Relaxed structures: BiF3

In BiF3, every Bi atom was replaced by As or Sb. Each began in the structure of BiF3, and the atoms and the lattice relaxed within its symmetry.

BiF3 (P63/mmc), unstable to distortion according to a learned potential, relaxed in LDA (GPAW):
{"group": "P6_3/mmc", "cell": {"a": 4.011, "c": 7.058}, "sites": [["Bi", "2c", "1/3", "2/3", 0.25], ["F", "2b", 0, 0, 0.25], ["F", "4f", "1/3", "2/3", 0.5795]]}

AsF3 (P63/mmc), unstable to distortion according to a learned potential, relaxed in HSE06 (VASP):
{"group": "P6_3/mmc", "cell": {"a": 3.892, "c": 6.437}, "sites": [["As", "2c", "1/3", "2/3", 0.25], ["F", "2b", 0, 0, 0.25], ["F", "4f", "1/3", "2/3", 0.5642]]}

AsF3 (P63/mmc), unstable to distortion according to a learned potential, relaxed in PBEsol (VASP):
{"group": "P6_3/mmc", "cell": {"a": 3.854, "c": 6.482}, "sites": [["As", "2c", "1/3", "2/3", 0.25], ["F", "2b", 0, 0, 0.25], ["F", "4f", "1/3", "2/3", 0.5691]]}

AsF3 (P63/mmc), unstable to distortion according to a learned potential, relaxed in r2SCAN (VASP):
{"group": "P6_3/mmc", "cell": {"a": 3.885, "c": 6.453}, "sites": [["As", "2c", "1/3", "2/3", 0.25], ["F", "2b", 0, 0, 0.25], ["F", "4f", "1/3", "2/3", 0.5663]]}

AsF3 (P63/mmc), unstable to distortion according to a learned potential, relaxed in LDA (GPAW):
{"group": "P6_3/mmc", "cell": {"a": 3.799, "c": 6.431}, "sites": [["As", "2c", "1/3", "2/3", 0.25], ["F", "2b", 0, 0, 0.25], ["F", "4f", "1/3", "2/3", 0.5708]]}

SbF3 (P63/mmc), unstable to distortion according to a learned potential, relaxed in HSE06 (VASP):
{"group": "P6_3/mmc", "cell": {"a": 4.022, "c": 6.953}, "sites": [["F", "2b", 0, 0, 0.25], ["F", "4f", "1/3", "2/3", 0.5736], ["Sb", "2c", "1/3", "2/3", 0.25]]}

SbF3 (P63/mmc), unstable to distortion according to a learned potential, relaxed in PBEsol (VASP):
{"group": "P6_3/mmc", "cell": {"a": 3.999, "c": 6.951}, "sites": [["F", "2b", 0, 0, 0.25], ["F", "4f", "1/3", "2/3", 0.5757], ["Sb", "2c", "1/3", "2/3", 0.25]]}

SbF3 (P63/mmc), unstable to distortion according to a learned potential, relaxed in r2SCAN (VASP):
{"group": "P6_3/mmc", "cell": {"a": 4.013, "c": 6.947}, "sites": [["F", "2b", 0, 0, 0.25], ["F", "4f", "1/3", "2/3", 0.5746], ["Sb", "2c", "1/3", "2/3", 0.25]]}

SbF3 (P63/mmc), unstable to distortion according to a learned potential, relaxed in LDA (GPAW):
{"group": "P6_3/mmc", "cell": {"a": 3.952, "c": 6.883}, "sites": [["F", "2b", 0, 0, 0.25], ["F", "4f", "1/3", "2/3", 0.5766], ["Sb", "2c", "1/3", "2/3", 0.25]]}
